Relaxed structures from a DFT study of interstitial Pt in AlN (P63mc)

They can include metastable forms and reference structures, such as a clean host or a free molecule. Learned potentials proposed many of the starting structures, and made any amorphous part.

A periodic cell (Al32N32Pt, charge +4), relaxed in r2SCAN:
65
Lattice="7.7677 2.6908 -4.9791 -1.5535 8.0724 -4.9791 7.7677 2.6908 4.9791" pbc="T T T"
N 4.707 9.94 -8.093
N 7.719 9.926 -8.089
Al 6.199 8.913 -7.378
N 7.762 6.397 -5.666
N 4.712 6.263 -5.565
N 3.107 8.967 -5.571
N 9.294 8.959 -5.592
N 10.747 11.576 -5.622
N 6.194 8.978 -5.529
Al 12.217 12.418 -5.149
Al 3.174 7.158 -4.998
Al 6.217 7.176 -4.952
Al 9.317 7.17 -4.986
Al 10.845 9.822 -4.986
Al 4.651 4.506 -4.925
Al 4.641 9.841 -4.933
Al 7.767 9.828 -4.949
Pt 7.774 2.865 -4.261
N 1.579 4.525 -3.133
N 10.864 4.479 -3.065
N 9.32 7.134 -3.097
N 3.106 7.164 -3.116
N 6.224 7.166 -3.05
N 12.399 7.187 -3.053
N 7.793 9.814 -3.052
N 10.896 9.882 -3.098
N 13.948 9.903 -3.11
N 4.659 4.488 -3.042
N 4.644 9.818 -3.035
N 7.762 4.382 -2.829
Al 0.004 3.765 -2.6
Al 3.1 3.607 -2.473
Al 1.607 6.275 -2.495
Al 4.654 6.285 -2.485
Al 7.773 6.271 -2.501
Al 10.872 6.269 -2.475
Al 3.064 8.923 -2.533
Al 9.382 8.916 -2.548
Al 6.224 8.957 -2.526
Al 12.43 8.969 -2.476
Al 10.855 11.641 -2.475
Al 6.112 3.641 -2.288
Al 9.409 3.635 -2.293
Al -0.003 1.949 -0.906
N 9.463 8.886 -0.666
N 1.558 0.861 -0.605
N 3.089 3.586 -0.588
N 10.927 6.239 -0.58
N 13.985 6.242 -0.595
N 4.648 6.292 -0.593
N 7.772 6.271 -0.562
N 6.221 9.045 -0.562
N 6.18 3.588 -0.428
N 9.305 3.581 -0.432
Al 7.996 9.722 -0.162
Al 3.123 1.824 0.035
Al 4.604 4.512 0.037
Al 10.866 4.487 0.045
Al 9.382 7.128 -0.034
Al 6.193 7.156 -0.001
Al 7.746 4.498 0.056
N 10.899 4.497 1.93
N 7.765 4.513 2.09
Al 6.129 3.532 2.359
Al 9.396 3.523 2.358

A periodic cell (Al32N32Pt, charge +2), relaxed in r2SCAN:
65
Lattice="7.7677 2.6908 -4.9791 -1.5535 8.0724 -4.9791 7.7677 2.6908 4.9791" pbc="T T T"
N 7.934 9.77 -7.912
N 4.741 9.95 -7.723
Al 3.15 8.986 -7.432
Al 6.293 8.952 -7.321
Al 7.645 4.558 -5.853
Al 12.306 12.626 -5.846
N 7.765 6.349 -5.643
N 10.813 11.628 -5.644
N 4.682 6.29 -5.542
N 9.386 8.933 -5.494
N 3.087 8.968 -5.505
N 6.244 8.956 -5.436
Al 4.644 4.494 -4.969
Al 3.138 7.152 -4.979
Al 0.165 7.081 -4.902
Al 6.228 7.148 -4.937
Al 9.312 7.142 -4.942
Al 4.659 9.807 -4.919
Al 7.83 9.831 -4.939
Al 10.9 9.891 -4.942
Pt 7.544 2.826 -4.159
N 1.618 4.48 -3.097
N 10.827 4.476 -3.069
N 3.143 7.123 -3.098
N 9.292 7.136 -3.054
N 12.273 7.265 -3.127
N 7.82 9.836 -3.06
N 10.896 9.911 -3.055
N 13.966 9.912 -3.068
N 4.686 4.47 -3.03
N 6.249 7.144 -3.042
N 4.646 9.811 -2.939
N 7.737 4.376 -2.738
Al 0.028 3.737 -2.574
Al 2.991 8.87 -2.574
Al 3.121 3.567 -2.482
Al 4.686 6.277 -2.484
Al 10.844 6.269 -2.455
Al 6.311 8.927 -2.542
Al 9.374 8.94 -2.501
Al 12.422 9 -2.456
Al 1.68 6.206 -2.398
Al 7.774 6.235 -2.45
Al 9.377 3.527 -2.341
Al 6.125 3.64 -2.167
N 13.765 6.401 -0.977
N 1.491 0.854 -0.565
N 3.078 3.568 -0.598
N 4.664 6.315 -0.6
N 10.875 6.254 -0.563
N 9.387 8.932 -0.611
N 6.222 9.047 -0.567
N 9.349 3.569 -0.456
N 7.759 6.298 -0.522
N 6.175 3.609 -0.252
Al 3.065 1.809 0.031
Al 10.906 4.486 0.043
Al 4.538 4.557 0.02
Al 6.181 7.206 0.032
Al 9.358 7.161 0.002
Al 7.817 4.515 0.058
N 10.92 4.472 1.937
N 7.808 4.524 2.039
Al 6.082 3.663 2.12
Al 9.407 3.526 2.438

A periodic cell (Al32N32Pt, charge +2, atomic moments summing to 1.7 μB), relaxed in r2SCAN:
65
Lattice="7.7677 2.6908 -4.9791 -1.5535 8.0724 -4.9791 7.7677 2.6908 4.9791" pbc="T T T"
N 7.79 9.87 -8.002
N 4.693 9.931 -7.598
Al 3.129 8.981 -7.392
Al 6.24 8.948 -7.304
N 7.791 6.359 -5.651
N 10.831 11.626 -5.651
N 4.694 6.28 -5.535
N 3.098 8.96 -5.468
N 9.366 8.961 -5.545
N 6.263 8.948 -5.418
Al 3.141 7.151 -4.965
Al 9.326 7.173 -4.953
Al 10.895 9.889 -4.953
Al 4.676 4.493 -4.935
Al 6.246 7.131 -4.936
Al 4.671 9.818 -4.942
Al 7.837 9.843 -4.941
Pt 7.447 2.894 -4.132
N 1.61 4.518 -3.088
N 10.83 4.497 -3.066
N 3.121 7.136 -3.088
N 6.247 7.123 -3.058
N 9.311 7.161 -3.056
N 7.84 9.841 -3.076
N 10.897 9.908 -3.057
N 13.963 9.923 -3.067
N 4.691 4.484 -3.012
N 12.343 7.241 -3.047
N 4.664 9.816 -2.93
Al 0.026 3.745 -2.584
N 7.741 4.449 -2.618
Al 2.999 8.894 -2.584
Al 6.333 8.904 -2.593
Al 3.128 3.598 -2.466
Al 4.677 6.28 -2.466
Al 9.382 8.951 -2.487
Al 1.608 6.265 -2.449
Al 7.783 6.278 -2.413
Al 10.856 6.283 -2.444
Al 12.429 9.008 -2.444
Al 9.366 3.601 -2.324
Al 6.125 3.655 -2.133
Al 0.029 1.879 -0.866
Al 4.616 9.825 -0.866
N 13.91 6.337 -0.802
N 1.612 0.874 -0.674
N 6.277 8.956 -0.674
N 3.103 3.592 -0.573
N 4.67 6.305 -0.574
N 10.905 6.274 -0.556
N 9.386 8.949 -0.601
N 7.787 6.316 -0.488
N 9.378 3.581 -0.439
N 6.189 3.618 -0.223
Al 3.093 1.816 0.026
Al 7.829 4.524 0.038
Al 10.943 4.504 0.043
Al 6.203 7.202 0.025
Al 9.374 7.184 0.014
Al 7.874 9.822 -0.042
Al 4.57 4.554 0.073
N 10.95 4.507 1.921
N 7.827 4.533 2.05
Al 6.151 3.64 2.177
Al 9.451 3.541 2.386

A periodic cell (Al32N32Pt), relaxed in r2SCAN:
65
Lattice="7.7677 2.6908 -4.9791 -1.5535 8.0724 -4.9791 7.7677 2.6908 4.9791" pbc="T T T"
Pt 6.001 10.191 -8.188
N 8.015 9.812 -8.042
Al 6.755 8.47 -7.149
N 10.816 11.645 -5.655
N 4.672 6.293 -5.579
N 7.784 6.298 -5.608
N 3.116 8.983 -5.589
N 9.359 8.963 -5.558
N 6.292 8.892 -5.424
Al 12.317 12.614 -5.125
Al 4.654 4.498 -4.975
Al 7.758 4.487 -4.986
Al 3.126 7.19 -4.999
Al 9.339 7.172 -4.976
Al 4.685 9.874 -5.032
Al 10.892 9.899 -4.973
Al 6.217 7.093 -4.884
Al 7.825 9.89 -4.938
N 5.579 2.172 -3.313
N 1.56 4.472 -3.072
N 10.856 4.519 -3.108
N 7.739 4.645 -3.097
N 4.564 4.651 -3.082
N 3.153 7.224 -3.114
N 9.342 7.208 -3.084
N 12.394 7.188 -3.092
N 14.065 9.672 -3.089
N 4.65 9.883 -3.119
N 7.801 9.859 -3.063
N 10.903 9.905 -3.08
N 6.226 7.19 -3.037
Al 3.082 8.995 -2.551
Al 3.124 3.581 -2.505
Al 9.327 3.641 -2.477
Al 6.074 3.789 -2.453
Al 1.725 6.252 -2.47
Al 10.871 6.292 -2.487
Al 4.661 6.371 -2.455
Al 7.792 6.362 -2.456
Al 6.212 8.987 -2.541
Al 9.358 8.983 -2.494
Al 12.439 8.963 -2.487
Al 10.775 11.694 -2.499
N 13.969 6.351 -0.684
N 6.194 8.949 -0.667
N 1.556 0.899 -0.589
N 3.113 3.592 -0.608
N 6.189 3.627 -0.578
N 9.321 3.588 -0.598
N 4.663 6.304 -0.568
N 7.791 6.296 -0.575
N 10.878 6.281 -0.588
N 9.349 8.97 -0.607
Al 3.106 1.807 -0.018
Al 4.634 4.51 0.013
Al 7.771 4.487 -0.028
Al 10.868 4.493 0.011
Al 6.225 7.19 0
Al 9.339 7.187 0.006
Al 7.776 9.85 -0.041
N 7.776 4.402 1.854
N 10.755 4.485 1.898
Al 6.189 3.606 2.427
Al 9.293 3.553 2.5
Al 7.854 6.124 2.457

A periodic cell (Al32N32Pt, charge -2), relaxed in r2SCAN:
65
Lattice="7.7677 2.6908 -4.9791 -1.5535 8.0724 -4.9791 7.7677 2.6908 4.9791" pbc="T T T"
Pt 6.228 10.166 -8.707
Al 3.052 8.945 -7.323
N 4.635 9.785 -7.157
N 7.818 9.76 -7.163
Al 6.215 8.72 -6.987
N 10.897 11.702 -5.654
N 7.804 6.241 -5.562
N 4.606 6.281 -5.566
Al 12.56 12.629 -5.529
N 2.957 8.907 -5.425
N 9.502 8.907 -5.418
Al 4.567 9.906 -5.166
Al 7.869 9.893 -5.161
N 6.221 8.848 -5.135
Al 7.766 4.352 -4.982
Al 6.22 6.984 -4.918
Al 3.042 7.145 -4.942
Al 9.341 7.134 -4.935
Al 10.952 9.941 -4.947
N 4.563 9.938 -3.192
N 7.847 9.928 -3.185
N 1.586 4.484 -3.06
N 4.687 4.46 -3.081
N 10.796 4.481 -3.073
N 6.199 7.026 -3.121
N 3.103 7.133 -3.054
N 9.308 7.182 -3.056
N 12.331 7.216 -3.119
N 10.908 9.919 -3.062
N 7.774 4.601 -3.005
Al 6.2 8.933 -3.021
N 13.986 9.814 -2.996
Al 3.072 8.971 -2.596
Al 9.345 8.991 -2.582
Al 0.03 3.565 -2.468
Al 3.143 3.576 -2.484
Al 4.68 6.267 -2.454
Al 10.842 6.281 -2.482
Al 12.405 8.962 -2.476
Al 6.241 3.607 -2.391
Al 9.289 3.594 -2.376
Al 7.753 6.347 -2.426
Al 1.635 6.219 -2.331
N 6.206 8.838 -1.171
N 1.582 1.032 -0.847
N 13.91 6.429 -0.826
N 9.29 8.989 -0.656
N 3.132 3.586 -0.592
N 4.697 6.341 -0.565
N 10.861 6.324 -0.592
Al 7.636 9.927 -0.556
N 6.208 3.738 -0.495
N 9.338 3.727 -0.484
N 7.764 6.381 -0.545
Al 3.024 1.794 0.005
Al 10.942 4.542 -0.017
Al 4.629 4.561 0.003
Al 7.766 4.599 -0.003
Al 9.312 7.235 0.013
Al 12.426 7.177 -0.022
Al 6.224 7.351 -0.01
N 7.769 4.535 1.839
N 10.967 4.52 1.851
Al 6.176 3.669 2.301
Al 9.348 3.658 2.286

A periodic cell (Al32N32Pt, charge -4), relaxed in r2SCAN:
65
Lattice="7.7677 2.6908 -4.9791 -1.5535 8.0724 -4.9791 7.7677 2.6908 4.9791" pbc="T T T"
N 7.991 9.817 -7.985
Pt 4.675 9.886 -7.953
Al 6.527 8.817 -7.298
Al 2.831 8.855 -7.204
N 10.848 11.548 -5.817
N 4.722 6.248 -5.534
N 7.87 6.234 -5.524
N 9.437 8.947 -5.524
N 6.427 8.877 -5.401
N 3.006 8.853 -5.343
Al 4.699 9.874 -5.338
Al 12.347 12.631 -5.279
Al 9.408 7.155 -4.986
Al 4.74 4.337 -4.886
Al 7.755 4.434 -4.924
Al -0.039 7.134 -4.9
Al 3.15 7.075 -4.917
Al 6.291 7.101 -4.927
Al 7.897 9.882 -4.927
Al 10.938 9.949 -4.922
N 4.689 9.88 -3.204
N 10.845 4.533 -3.085
N 3.179 7.166 -3.076
N 6.287 7.181 -3.062
N 9.341 7.193 -3.1
N 12.397 7.221 -3.084
N 7.826 9.844 -3.063
N 1.71 4.423 -3.048
N 7.818 4.534 -3.007
N 14.159 9.741 -3.004
N 10.88 9.84 -3.006
N 4.74 4.802 -2.889
Al 3.112 8.982 -2.673
Al 3.456 3.414 -2.614
Al 6.246 8.981 -2.624
Al 10.879 6.306 -2.486
Al 0.173 3.506 -2.437
Al 9.369 3.56 -2.437
Al 1.737 6.213 -2.437
Al 7.822 6.33 -2.438
Al 4.72 6.471 -2.354
Al 9.329 8.938 -2.438
Al 12.5 8.987 -2.436
Al 6.199 3.928 -2.222
N 14.094 6.4 -0.836
N 6.304 8.95 -0.775
N 10.809 6.347 -0.669
N 3.195 3.568 -0.593
N 9.404 3.595 -0.556
N 7.807 6.326 -0.551
N 9.326 8.956 -0.551
N 1.523 0.847 -0.469
N 4.714 6.376 -0.468
N 6.289 3.779 -0.362
Al 3.069 1.797 0.035
Al 4.665 4.562 0.036
Al 9.363 7.181 0.043
Al 7.901 4.543 0.062
Al 11.066 4.537 0.09
Al 6.254 7.278 0.081
N 12.458 5.392 0.882
N 7.838 4.471 1.903
N 10.666 4.3 2.09
Al 6.232 3.623 2.308
Al 9.209 3.483 2.623

A periodic cell (Al32N32Pt, charge -4, atomic moments summing to 1 μB), relaxed in r2SCAN:
65
Lattice="7.7677 2.6908 -4.9791 -1.5535 8.0724 -4.9791 7.7677 2.6908 4.9791" pbc="T T T"
N 7.987 9.81 -7.984
Pt 4.681 9.888 -7.941
Al 6.527 8.818 -7.268
N 10.835 11.546 -5.813
N 7.868 6.24 -5.529
N 4.723 6.253 -5.532
N 9.431 8.947 -5.529
N 3.03 8.867 -5.39
N 6.428 8.875 -5.385
Al 4.727 9.857 -5.321
Al 12.284 12.67 -5.258
Al 9.412 7.152 -4.992
Al 4.736 4.354 -4.885
Al 7.76 4.44 -4.911
Al -0.037 7.146 -4.887
Al 3.15 7.087 -4.929
Al 6.292 7.102 -4.911
Al 7.896 9.879 -4.911
Al 10.936 9.941 -4.912
N 4.683 9.884 -3.193
N 10.855 4.526 -3.099
N 3.181 7.169 -3.086
N 9.344 7.191 -3.109
N 12.408 7.218 -3.098
N 1.719 4.419 -3.049
N 7.881 4.628 -3.013
N 6.285 7.206 -3.035
N 10.832 9.74 -3.014
N 14.166 9.749 -3.005
N 7.801 9.833 -3.035
N 4.767 4.796 -2.89
Al 3.106 8.98 -2.664
Al 3.454 3.415 -2.623
Al 6.22 8.995 -2.568
Al 10.883 6.304 -2.498
Al 0.173 3.506 -2.439
Al 9.359 3.563 -2.442
Al 1.737 6.215 -2.44
Al 7.836 6.366 -2.429
Al 4.718 6.467 -2.355
Al 9.304 8.91 -2.43
Al 12.493 8.994 -2.442
Al 6.29 3.949 -2.291
Al 10.624 11.457 -2.292
N 14.087 6.415 -0.833
N 10.806 6.348 -0.676
N 6.247 8.98 -0.69
N 3.202 3.562 -0.609
N 9.399 3.591 -0.553
N 1.526 0.851 -0.472
N 7.798 6.335 -0.543
N 4.712 6.369 -0.472
N 9.314 8.958 -0.544
N 6.29 3.749 -0.41
Al 3.084 1.792 0.015
Al 4.676 4.549 0.015
Al 9.363 7.181 0.046
Al 7.891 4.536 0.051
Al 11.051 4.529 0.094
Al 6.245 7.267 0.093
N 12.447 5.4 0.883
N 7.837 4.47 1.893
N 10.683 4.28 2.087
Al 6.23 3.63 2.316
Al 9.212 3.487 2.623

A periodic cell (Al32N32Pt, charge -3, atomic moments summing to 0.5 μB), relaxed in r2SCAN:
65
Lattice="7.7677 2.6908 -4.9791 -1.5535 8.0724 -4.9791 7.7677 2.6908 4.9791" pbc="T T T"
N 7.969 9.819 -7.994
Pt 4.711 9.867 -7.92
Al 2.825 8.85 -7.257
Al 6.536 8.813 -7.261
N 10.853 11.543 -5.795
N 4.726 6.247 -5.535
N 7.865 6.245 -5.532
N 9.424 8.945 -5.532
N 3.037 8.881 -5.396
N 6.426 8.876 -5.377
Al 4.731 9.855 -5.275
Al 12.307 12.656 -5.286
Al 9.408 7.154 -4.989
Al 4.736 4.343 -4.876
Al 7.773 4.455 -4.935
Al -0.013 7.138 -4.906
Al 3.159 7.09 -4.933
Al 6.288 7.098 -4.907
Al 7.897 9.884 -4.908
Al 10.928 9.92 -4.935
N 4.689 9.88 -3.186
N 10.854 4.528 -3.09
N 3.172 7.181 -3.089
N 9.35 7.188 -3.099
N 12.407 7.217 -3.091
N 1.695 4.433 -3.049
N 7.822 4.536 -3.023
N 6.288 7.186 -3.033
N 7.821 9.841 -3.033
N 10.883 9.838 -3.023
N 14.148 9.76 -3.015
N 4.718 4.798 -2.907
Al 3.107 8.982 -2.653
Al 3.397 3.45 -2.608
Al 6.24 8.984 -2.58
Al 10.889 6.301 -2.484
Al 0.158 3.509 -2.448
Al 9.37 3.559 -2.441
Al 1.726 6.226 -2.448
Al 7.833 6.327 -2.443
Al 4.708 6.472 -2.36
Al 9.338 8.932 -2.444
Al 12.502 8.986 -2.44
Al 6.202 3.936 -2.278
N 14.098 6.4 -0.816
N 10.827 6.336 -0.655
N 6.257 8.974 -0.695
N 3.192 3.568 -0.61
N 9.408 3.59 -0.556
N 7.811 6.318 -0.558
N 9.334 8.957 -0.558
N 1.535 0.85 -0.476
N 4.717 6.362 -0.476
N 6.282 3.737 -0.417
Al 3.081 1.803 0.025
Al 4.666 4.546 0.025
Al 7.895 4.527 0.046
Al 9.369 7.178 0.041
Al 11.061 4.535 0.103
Al 6.265 7.25 0.073
N 12.502 5.368 0.918
N 7.823 4.47 1.89
N 10.658 4.323 2.071
Al 6.229 3.627 2.326
Al 9.204 3.493 2.619

A periodic cell (Al32N32Pt, charge -1, atomic moments summing to 0.4 μB), relaxed in r2SCAN:
65
Lattice="7.7677 2.6908 -4.9791 -1.5535 8.0724 -4.9791 7.7677 2.6908 4.9791" pbc="T T T"
Pt 6.172 10.142 -8.169
Al 6.691 8.367 -7.048
N 4.649 6.279 -5.563
N 7.756 6.284 -5.579
N 3.083 8.969 -5.565
N 10.83 11.652 -5.638
N 9.364 8.982 -5.524
N 6.2 8.879 -5.338
Al 12.348 12.597 -5.083
Al 4.652 4.488 -4.971
Al 7.758 4.485 -4.992
Al 3.091 7.173 -4.963
Al 9.318 7.181 -4.991
Al 4.639 9.87 -4.993
Al 7.789 9.871 -4.969
Al 10.894 9.9 -4.975
Al 6.187 7.073 -4.842
N 0.459 7.442 -3.283
N 5.712 2.063 -3.246
N 1.606 4.449 -3.122
N 4.614 4.595 -3.08
N 7.752 4.635 -3.1
N 10.896 4.592 -3.102
N 3.137 7.184 -3.08
N 9.327 7.205 -3.096
N 12.395 7.189 -3.091
N 13.989 9.632 -3.113
N 4.629 9.893 -3.091
N 7.781 9.876 -3.078
N 10.889 9.895 -3.081
N 6.208 7.171 -3.006
Al 6.196 8.987 -2.555
Al 3.134 3.581 -2.514
Al 6.131 3.717 -2.463
Al 9.377 3.703 -2.486
Al 1.566 6.244 -2.464
Al 10.875 6.324 -2.489
Al 7.784 6.352 -2.458
Al 12.406 8.949 -2.481
Al 3.069 8.977 -2.538
Al 9.341 8.984 -2.53
Al 10.786 11.672 -2.481
Al 4.64 6.329 -2.447
N 1.543 0.95 -0.658
N 13.965 6.334 -0.659
N 6.202 8.957 -0.675
N 9.351 8.952 -0.658
N 3.105 3.602 -0.617
N 6.188 3.613 -0.576
N 9.322 3.596 -0.596
N 4.658 6.295 -0.572
N 7.786 6.293 -0.581
N 10.883 6.279 -0.599
Al 7.815 9.903 -0.112
Al 3.085 1.814 -0.008
Al 4.633 4.509 0.01
Al 7.763 4.491 -0.023
Al 10.875 4.491 0.003
Al 6.216 7.193 -0.001
Al 9.341 7.185 -0.014
N 7.763 4.445 1.856
N 10.796 4.484 1.883
Al 6.189 3.616 2.445
Al 9.291 3.588 2.457
Al 7.845 6.204 2.459

A periodic cell (Al32N32Pt, charge +1, atomic moments summing to 0.8 μB), relaxed in r2SCAN:
65
Lattice="7.7677 2.6908 -4.9791 -1.5535 8.0724 -4.9791 7.7677 2.6908 4.9791" pbc="T T T"
Pt 5.991 10.275 -8.25
N 8.017 9.857 -8.056
Al 6.805 8.537 -7.143
N 10.795 11.632 -5.668
N 4.676 6.299 -5.579
N 7.778 6.285 -5.59
N 3.121 8.983 -5.589
N 9.342 8.959 -5.565
N 6.291 8.914 -5.435
Al 12.276 12.613 -5.176
Al 4.647 4.508 -4.986
Al 7.76 4.473 -5.022
Al 3.131 7.188 -5.004
Al 9.334 7.167 -4.976
Al 4.681 9.867 -5.012
Al 10.883 9.892 -4.976
Al 6.216 7.105 -4.892
Al 7.827 9.893 -4.914
N 5.59 2.139 -3.344
N 1.54 4.485 -3.073
N 7.754 4.513 -3.089
N 10.888 4.536 -3.118
N 4.549 4.639 -3.088
N 3.158 7.222 -3.12
N 9.328 7.174 -3.084
N 12.402 7.206 -3.089
N 14.059 9.75 -3.077
N 4.666 9.876 -3.1
N 10.891 9.896 -3.084
N 6.241 7.166 -3.033
N 7.798 9.854 -3.044
Al 3.094 8.99 -2.56
Al 3.097 3.586 -2.503
Al 1.731 6.259 -2.476
Al 7.795 6.311 -2.45
Al 10.884 6.303 -2.485
Al 4.659 6.363 -2.457
Al 6.222 8.976 -2.519
Al 9.355 8.961 -2.494
Al 12.441 8.985 -2.485
Al 10.762 11.678 -2.493
Al 9.427 3.638 -2.444
Al 6.004 3.764 -2.422
N 13.959 6.35 -0.688
N 1.565 0.903 -0.597
N 3.11 3.6 -0.611
N 6.181 3.615 -0.572
N 9.324 3.586 -0.585
N 4.662 6.306 -0.57
N 7.782 6.279 -0.576
N 10.876 6.28 -0.587
N 6.191 8.967 -0.612
N 9.358 8.958 -0.61
Al 7.816 9.861 -0.068
Al 3.113 1.816 -0.028
Al 4.625 4.516 0.019
Al 7.767 4.478 -0.019
Al 10.869 4.498 0.019
Al 6.223 7.183 0.005
Al 9.333 7.178 0.003
N 7.769 4.42 1.861
N 10.761 4.489 1.901
Al 6.188 3.611 2.424
Al 9.292 3.56 2.495
Al 7.835 6.145 2.466

A periodic cell (Al32N32Pt, charge +3, atomic moments summing to 0.9 μB), relaxed in r2SCAN:
65
Lattice="7.7677 2.6908 -4.9791 -1.5535 8.0724 -4.9791 7.7677 2.6908 4.9791" pbc="T T T"
N 7.823 9.835 -7.983
N 4.741 9.957 -7.762
Al 3.143 8.986 -7.444
Al 6.248 8.929 -7.302
Al 7.718 4.599 -5.848
Al 12.305 12.544 -5.847
N 7.768 6.375 -5.645
N 10.792 11.612 -5.645
N 4.694 6.275 -5.542
N 3.096 8.97 -5.512
N 9.349 8.954 -5.535
N 6.228 8.96 -5.428
Al 3.15 7.15 -4.988
Al 9.316 7.165 -4.953
Al 10.882 9.877 -4.953
Al 4.645 4.494 -4.935
Al 6.225 7.147 -4.929
Al 4.651 9.818 -4.904
Al 7.814 9.84 -4.936
Pt 7.578 2.802 -4.193
N 1.599 4.502 -3.107
N 10.825 4.483 -3.071
N 3.116 7.128 -3.107
N 9.3 7.138 -3.064
N 12.325 7.235 -3.071
N 7.822 9.836 -3.057
N 10.896 9.904 -3.065
N 13.959 9.911 -3.071
N 4.681 4.474 -3.018
N 6.235 7.138 -3.039
N 4.641 9.813 -2.91
N 7.73 4.371 -2.781
Al 0.02 3.752 -2.575
Al 2.975 8.871 -2.575
Al 6.314 8.917 -2.56
Al 3.113 3.587 -2.472
Al 7.772 6.24 -2.464
Al 4.665 6.274 -2.472
Al 10.849 6.271 -2.452
Al 9.382 8.935 -2.513
Al 12.422 8.996 -2.452
Al 1.627 6.236 -2.437
Al 9.374 3.579 -2.323
Al 6.121 3.642 -2.17
N 13.87 6.343 -0.804
N 1.51 0.85 -0.581
N 3.082 3.58 -0.585
N 4.656 6.305 -0.585
N 10.895 6.252 -0.562
N 9.41 8.918 -0.628
N 6.233 9.031 -0.582
N 7.762 6.289 -0.531
N 9.337 3.581 -0.448
N 6.182 3.606 -0.262
Al 3.079 1.816 0.029
Al 4.556 4.546 0.049
Al 10.905 4.49 0.05
Al 6.181 7.19 0.029
Al 9.365 7.152 -0.008
Al 7.95 9.761 -0.016
Al 7.805 4.518 0.075
N 10.918 4.486 1.941
N 7.804 4.528 2.07
Al 6.12 3.642 2.188
Al 9.417 3.528 2.42

A periodic cell (Al32N32Pt, charge +3, atomic moments summing to 0.8 μB), relaxed in r2SCAN:
65
Lattice="7.7677 2.6908 -4.9791 -1.5535 8.0724 -4.9791 7.7677 2.6908 4.9791" pbc="T T T"
N 7.707 9.836 -8.116
N 4.675 9.89 -7.968
Al 6.202 8.919 -7.473
Pt 9.599 10.937 -6.698
N 7.778 6.307 -5.581
N 6.275 8.948 -5.596
N 9.371 9.052 -5.591
N 4.69 6.254 -5.534
N 3.133 8.986 -5.405
Al 3.097 7.081 -5.131
Al 4.813 9.957 -5.123
N 10.872 11.659 -5.064
Al 4.66 4.471 -4.957
Al 7.712 4.515 -5.016
Al 6.22 7.173 -4.958
Al 9.322 7.175 -4.965
Al 7.747 9.837 -4.909
Al 12.459 12.582 -4.925
Al 10.978 9.821 -4.755
Al 3.239 9.049 -3.435
N 4.767 9.923 -3.202
N 1.536 4.394 -3.11
N 4.614 4.505 -3.063
N 7.675 4.541 -3.131
N 10.84 4.476 -3.122
N 12.431 7.147 -3.064
N 3.081 7.163 -3.112
N 6.188 7.194 -3.071
N 9.318 7.173 -3.081
N 13.976 9.838 -3.082
N 7.778 9.856 -3.048
N 10.887 9.817 -2.888
Al 9.126 3.602 -2.657
Al 1.471 6.122 -2.65
Al 6.167 3.633 -2.5
Al 7.738 6.308 -2.499
Al 10.881 6.289 -2.458
Al 6.202 8.965 -2.48
Al 10.886 11.66 -2.5
Al 3.099 3.621 -2.433
Al 4.67 6.286 -2.444
Al 9.297 8.934 -2.445
Al 12.473 8.916 -2.439
N 1.492 0.881 -0.565
N 3.108 3.628 -0.551
N 6.247 3.647 -0.625
N 9.405 3.582 -0.608
N 4.657 6.277 -0.554
N 7.764 6.281 -0.613
N 10.873 6.269 -0.567
N 13.965 6.267 -0.597
N 9.28 8.936 -0.559
N 6.179 8.96 -0.595
Al 3.011 1.828 -0.155
Al 4.684 4.49 0.027
Al 7.767 4.53 -0.003
Al 9.304 7.135 -0.023
Al 6.215 7.172 0
Al 7.721 9.843 -0.046
Al 10.883 4.588 0.224
N 7.771 4.467 1.884
N 10.843 4.501 2.092
Al 6.216 3.575 2.487
Al 9.278 3.568 2.525
Al 7.748 6.244 2.485

A periodic cell (Al32N32Pt, charge +2, atomic moments summing to 1.7 μB), relaxed in r2SCAN:
65
Lattice="7.7677 2.6908 -4.9791 -1.5535 8.0724 -4.9791 7.7677 2.6908 4.9791" pbc="T T T"
N 4.618 9.871 -7.877
N 7.847 9.862 -7.873
Al 6.229 8.938 -7.554
N 4.619 6.202 -5.62
N 7.841 6.199 -5.617
N 3.073 8.918 -5.565
N 9.393 8.916 -5.571
N 10.886 11.646 -5.563
N 6.229 8.908 -5.469
Al 6.227 6.961 -5.182
Al 4.585 9.904 -5.175
Al 7.875 9.892 -5.181
Al 7.791 4.457 -4.955
Al 3.12 7.136 -4.978
Al 9.347 7.136 -4.976
Al 10.907 9.849 -4.981
Al 0.124 7.131 -4.767
Al 12.326 12.522 -4.768
Al 6.23 8.788 -3.528
N 6.231 7.019 -3.257
N 4.615 9.864 -3.222
N 7.833 9.855 -3.22
N 1.578 4.465 -3.104
N 4.662 4.469 -3.09
N 7.788 4.451 -3.079
N 10.891 4.471 -3.082
N 3.144 7.159 -3.087
N 9.313 7.152 -3.086
N 12.381 7.177 -3.128
N 10.865 9.858 -3.09
N 13.988 9.793 -2.984
Al 3.126 3.577 -2.499
Al 6.214 3.623 -2.477
Al 9.348 3.612 -2.468
Al 1.642 6.226 -2.464
Al 4.689 6.262 -2.513
Al 7.771 6.256 -2.51
Al 10.863 6.262 -2.502
Al 3.115 8.939 -2.491
Al 9.331 8.932 -2.49
Al 12.383 8.938 -2.512
Al 10.836 11.616 -2.458
Pt 6.208 10.124 -1.69
N 1.573 0.828 -0.579
N 3.118 3.549 -0.607
N 6.215 3.626 -0.6
N 9.333 3.617 -0.593
N 13.975 6.238 -0.578
N 4.69 6.28 -0.612
N 7.761 6.279 -0.611
N 10.869 6.254 -0.613
N 9.324 8.948 -0.583
Al 3.126 1.778 0.014
Al 4.642 4.489 -0.037
Al 7.774 4.491 -0.032
Al 10.888 4.487 -0.022
Al 12.384 7.141 0.003
Al 9.325 7.151 -0.021
N 6.224 8.947 0.02
Al 6.225 7.104 0.067
N 7.775 4.476 1.86
N 10.911 4.492 1.872
Al 9.391 3.637 2.405
Al 6.146 3.659 2.4
Al 7.823 6.249 2.469
